Relaxed structures: ThTiB4

In ThTiB4, one Th atom in 4 was replaced by La, Lu or Hf. All runs used one cell of 24 atoms, in which the atoms and the lattice relaxed.

La substituting for Th in ThTiB4 (Cmmm), 1 in 4, relaxed in r2SCAN:
{"group": "Imm2", "cell": {"a": 7.451, "b": 7.604, "c": 9.735}, "sites": [["B", "4c", 0.248, 0, 0.0893], ["B", "4c", 0.2495, 0.5, 0.4099], ["B", "8e", 0.2468, 0.279, 0.3441], ["B", "8e", 0.2475, 0.2222, 0.1554], ["B", "8e", 0.2489, 0.1286, 0.5008], ["La", "2b", 0, 0.5, 0.8026], ["Th", "2a", 0, 0, 0.3028], ["Th", "2a", 0, 0, 0.697], ["Th", "2b", 0, 0.5, 0.1979], ["Ti", "4d", 0, 0.1693, 0.999], ["Ti", "4d", 0, 0.3313, 0.5009]]}

La substituting for Th in ThTiB4 (Cmmm), 1 in 4, relaxed in PBEsol:
{"group": "Imm2", "cell": {"a": 7.366, "b": 7.553, "c": 9.671}, "sites": [["B", "4c", 0.2478, 0, 0.0896], ["B", "4c", 0.2494, 0.5, 0.4098], ["B", "8e", 0.2468, 0.2783, 0.3439], ["B", "8e", 0.2475, 0.2227, 0.1557], ["B", "8e", 0.2488, 0.1278, 0.5007], ["La", "2b", 0, 0.5, 0.802], ["Th", "2a", 0, 0, 0.3024], ["Th", "2a", 0, 0, 0.6975], ["Th", "2b", 0, 0.5, 0.1981], ["Ti", "4d", 0, 0.17, 0.9988], ["Ti", "4d", 0, 0.3309, 0.5011]]}

Lu substituting for Th in ThTiB4 (Cmmm), 1 in 4, relaxed in r2SCAN:
{"group": "Imm2", "cell": {"a": 7.345, "b": 7.544, "c": 9.656}, "sites": [["B", "4c", 0.246, 0.5, 0.5922], ["B", "4c", 0.2483, 0, 0.9111], ["B", "8e", 0.2466, 0.3746, 0.9972], ["B", "8e", 0.2469, 0.2244, 0.8435], ["B", "8e", 0.2475, 0.2793, 0.6573], ["Lu", "2b", 0, 0.5, 0.8026], ["Th", "2a", 0, 0, 0.3024], ["Th", "2a", 0, 0, 0.6964], ["Th", "2b", 0, 0.5, 0.1983], ["Ti", "4d", 0, 0.1702, 0.0011], ["Ti", "4d", 0, 0.3306, 0.4998]]}

Lu substituting for Th in ThTiB4 (Cmmm), 1 in 4, relaxed in PBEsol:
{"group": "Imm2", "cell": {"a": 7.262, "b": 7.502, "c": 9.598}, "sites": [["B", "4c", 0.2461, 0.5, 0.5924], ["B", "4c", 0.2482, 0, 0.9109], ["B", "8e", 0.2468, 0.3749, 0.9974], ["B", "8e", 0.2469, 0.2248, 0.8434], ["B", "8e", 0.2476, 0.2786, 0.6573], ["Lu", "2b", 0, 0.5, 0.8019], ["Th", "2a", 0, 0, 0.302], ["Th", "2a", 0, 0, 0.6967], ["Th", "2b", 0, 0.5, 0.1987], ["Ti", "4d", 0, 0.1707, 0.0012], ["Ti", "4d", 0, 0.3301, 0.4996]]}

Hf substituting for Th in ThTiB4 (Cmmm), 1 in 4, relaxed in r2SCAN:
{"group": "Imm2", "cell": {"a": 7.293, "b": 7.513, "c": 9.62}, "sites": [["B", "4c", 0.2446, 0.5, 0.5937], ["B", "4c", 0.2473, 0, 0.9116], ["B", "8e", 0.2445, 0.2256, 0.8432], ["B", "8e", 0.246, 0.3761, 0.9958], ["B", "8e", 0.2464, 0.2802, 0.6585], ["Hf", "2b", 0, 0.5, 0.8011], ["Th", "2a", 0, 0, 0.3024], ["Th", "2a", 0, 0, 0.6966], ["Th", "2b", 0, 0.5, 0.1979], ["Ti", "4d", 0, 0.1718, 0.0011], ["Ti", "4d", 0, 0.3301, 0.4997]]}

Hf substituting for Th in ThTiB4 (Cmmm), 1 in 4, relaxed in PBEsol:
{"group": "Imm2", "cell": {"a": 7.212, "b": 7.473, "c": 9.566}, "sites": [["B", "4c", 0.2445, 0.5, 0.5937], ["B", "4c", 0.2472, 0, 0.9114], ["B", "8e", 0.2443, 0.226, 0.8432], ["B", "8e", 0.2461, 0.3761, 0.9962], ["B", "8e", 0.2464, 0.2794, 0.6581], ["Hf", "2b", 0, 0.5, 0.8008], ["Th", "2a", 0, 0, 0.3022], ["Th", "2a", 0, 0, 0.6968], ["Th", "2b", 0, 0.5, 0.1983], ["Ti", "4d", 0, 0.1719, 0.0014], ["Ti", "4d", 0, 0.3297, 0.4994]]}
